Computed properties of Pd8Cu2In (C2/m)

The starting structure is a calculated one from the Alexandria database (agm003515451).

Method
We optimised the atoms and lattice with plane-wave r2SCAN in our DFT code, keeping the symmetry. We then ran the hybrid HSE06 (our DFT code) on the result. For comparison we relaxed it with PBEsol (our DFT code).

Computing times, on virtual CPUs of a shared AMD EPYC server
Method | k-points | One run
r2SCAN (our DFT code) | 8×8×5 | 2.4 min on 1 CPU
r2SCAN (VASP) | 8×8×5 | not given
PBEsol (our DFT code) | 8×8×5 | 1.8 min on 1 CPU
r2SCAN+rVV10 (our DFT code) | 8×8×5 | 1.9 min on 2 CPUs
HSE06 (our DFT code) | 8×8×5 | 2.6 min on 12 CPUs
HSEsol (our DFT code) | 8×8×5 | 69 s on 12 CPUs
One run is the wall time to compute the 11-atom cell from scratch, at fixed geometry with those k-points, plus any analysis of its bands, orbitals and charges, which differs between methods.

HSE06 tends to make a metal's bands too wide and its moments too large, so a GGA is often nearer to measurement. The density of states is a broadened average over interpolated bands, and can be 20% or more from the value at the Fermi level itself. The k-mesh alone can make changes of about 3% in the density of states, so its trend here is hardly resolved.

Properties
Property | Method and value
Formation energy (eV/atom) | r2SCAN gives −0.229, PBEsol gives −0.203
Volume per atom (Å³) | r2SCAN gives 14.73, PBEsol gives 14.42
Bulk modulus (GPa) | PBEsol gives 185
Density of states within 0.4 eV of E_F (states/eV per atom) | r2SCAN gives 0.87, HSE06 gives 0.49, PBEsol gives 0.96

It has no band gap in r2SCAN, and the states at the Fermi level are mainly Pd d. It has none in HSE06 or HSEsol either.

Stability
At 0 K, PBEsol finds no imaginary vibration at the zone centre.

Structure
The crystal is monoclinic (C2/m). Its primitive cell in fractional coordinates:
a, b, c = 7.198, 7.198, 6.223 Å; α, β, γ = 106.48°, 106.48°, 31.75°
Cu 0.2727 0.2727 0.3621
Cu 0.7273 0.7273 0.6379
Pd 0.0977 0.0977 0.4637
Pd 0.9023 0.9023 0.5363
Pd 0.1836 0.1836 0.9158
Pd 0.8164 0.8164 0.0842
Pd 0.3567 0.3567 0.7998
Pd 0.6433 0.6433 0.2002
Pd 0.4517 0.4517 0.2731
Pd 0.5483 0.5483 0.7269
In 0 0 0